Relaxed structures: PdSeO4

In PdSeO4, every Pd atom was replaced by Cr, Sn or Pb. Each began in the structure of PdSeO4, and the atoms and the lattice relaxed within its symmetry.

CrSeO4 (C2/c), held on the lattice of PdSeO4, spin-polarized, relaxed in PBEsol (VASP):
{"group": "C2/c", "cell": {"a": 7.814, "b": 6.409, "c": 7.666, "beta": 98.79}, "sites": [["Cr", "4c", 0.25, 0.25, 0], ["O", "8f", 0.0213, 0.221, 0.0743], ["O", "8f", 0.1841, 0.0679, 0.7933], ["Se", "4e", 0, 0.0717, 0.25]]}
